Relaxed structures: PtSe2

In PtSe2, one Pt atom in 9 was replaced by Be, Y or Lu. All runs used one cell of 27 atoms, in which the atoms and the lattice relaxed.

PtSe2 (P-3m1), relaxed in vdW-DF-cx (SIESTA):
{"group": "P-3m1", "cell": {"a": 3.763, "c": 5.165}, "sites": [["Pt", "1a", 0, 0, 0], ["Se", "2d", "1/3", "2/3", 0.2582]]}

Be substituting for Pt in PtSe2 (P-3m1), 1 in 9, relaxed in r2SCAN+D3(BJ) (our DFT code):
{"group": "R-3m", "cell": {"a": 11.138, "c": 15.312}, "sites": [["Be", "3a", 0, 0, 0], ["Pt", "6c", 0, 0, 0.3328], ["Pt", "18f", 0, 0.3315, 0], ["Se", "18h", 0.1079, 0.2157, 0.9168], ["Se", "18h", 0.1102, 0.5551, 0.2494], ["Se", "18h", 0.1106, 0.5553, 0.9151]]}

Be substituting for Pt in PtSe2 (P-3m1), 1 in 9, relaxed in rVV10 (our DFT code):
{"group": "R-3m", "cell": {"a": 11.386, "c": 15.464}, "sites": [["Be", "3a", 0, 0, 0], ["Pt", "6c", 0, 0, 0.3332], ["Pt", "18f", 0, 0.3312, 0], ["Se", "18h", 0.1072, 0.2145, 0.9161], ["Se", "18h", 0.11, 0.555, 0.2482], ["Se", "18h", 0.1107, 0.5554, 0.9142]]}

Y substituting for Pt in PtSe2 (P-3m1), 1 in 9, relaxed in r2SCAN+D3(BJ) (our DFT code):
{"group": "P-1", "cell": {"a": 8.624, "b": 8.626, "c": 8.63, "alpha": 80.37, "beta": 80.38, "gamma": 80.4}, "sites": [["Pt", "2i", 0, 0.1656, 0.8345], ["Pt", "2i", 0.3317, 0.8317, 0.8317], ["Pt", "2i", 0.3343, 0.4999, 0.1655], ["Pt", "2i", 0.3344, 0.1655, 0.5], ["Se", "2i", 0.0329, 0.868, 0.868], ["Se", "2i", 0.0368, 0.537, 0.1694], ["Se", "2i", 0.0369, 0.1693, 0.5372], ["Se", "2i", 0.2982, 0.7981, 0.1296], ["Se", "2i", 0.2982, 0.1298, 0.798], ["Se", "2i", 0.3308, 0.463, 0.4628], ["Se", "2i", 0.3679, 0.5329, 0.868], ["Se", "2i", 0.3679, 0.8679, 0.533], ["Se", "2i", 0.3702, 0.2018, 0.202], ["Y", "1g", 0, 0.5, 0.5]]}

Y substituting for Pt in PtSe2 (P-3m1), 1 in 9, relaxed in rVV10 (our DFT code):
27
Lattice="0.0013 6.5969 5.6197 -5.7106 3.2902 -5.611 -5.7087 -3.2906 5.6087" pbc="T T T"
Se -9.357 1.205 -1.462
Se -2.095 1.207 -1.465
Se -5.724 7.497 -1.459
Se -5.724 1.094 -1.336
Se -7.636 4.403 -1.334
Se -3.812 4.403 -1.333
Pt -7.616 0.004 0.015
Pt -3.833 0.004 0.015
Y -0.021 0.007 0.016
Pt -5.724 3.3 -0.005
Pt -1.924 3.31 0.021
Pt -3.815 6.585 0.02
Se -7.619 2.204 1.345
Se -3.83 2.204 1.345
Se -5.724 5.487 1.345
Se -5.723 1.118 4.305
Se -7.618 4.4 4.305
Se -3.828 4.4 4.306
Pt -3.814 0.02 5.631
Pt -1.923 3.295 5.63
Pt -5.723 3.305 5.655
Se -7.635 2.201 6.983
Se -3.812 2.202 6.984
Se -5.723 5.51 6.986
Se -5.724 -0.888 7.112
Se -9.358 5.4 7.11
Se -2.093 5.398 7.115

Lu substituting for Pt in PtSe2 (P-3m1), 1 in 9, relaxed in r2SCAN+D3(BJ) (our DFT code):
{"group": "R-3m", "cell": {"a": 11.144, "c": 16.932}, "sites": [["Lu", "3a", 0, 0, 0], ["Pt", "6c", 0, 0, 0.3313], ["Pt", "18f", 0, 0.3343, 0], ["Se", "18h", 0.0932, 0.5466, 0.5814], ["Se", "18h", 0.1097, 0.5549, 0.9215], ["Se", "18h", 0.1105, 0.221, 0.5903]]}

Lu substituting for Pt in PtSe2 (P-3m1), 1 in 9, relaxed in rVV10 (our DFT code):
{"group": "R-3m", "cell": {"a": 11.428, "c": 16.576}, "sites": [["Lu", "3a", 0, 0, 0], ["Pt", "6c", 0, 0, 0.3316], ["Pt", "18f", 0, 0.3342, 0], ["Se", "18h", 0.0954, 0.5477, 0.5791], ["Se", "18h", 0.11, 0.555, 0.9185], ["Se", "18h", 0.1106, 0.2213, 0.587]]}

Lu substituting for Pt in PtSe2 (P-3m1), 1 in 9, relaxed in vdW-DF-cx (SIESTA):
{"group": "R-3m", "cell": {"a": 11.222, "c": 16.747}, "sites": [["Lu", "3a", 0, 0, 0], ["Pt", "6c", 0, 0, 0.332], ["Pt", "18f", 0, 0.3336, 0], ["Se", "18h", 0.0956, 0.5478, 0.5787], ["Se", "18h", 0.1102, 0.5551, 0.9184], ["Se", "18h", 0.1107, 0.2214, 0.5863]]}
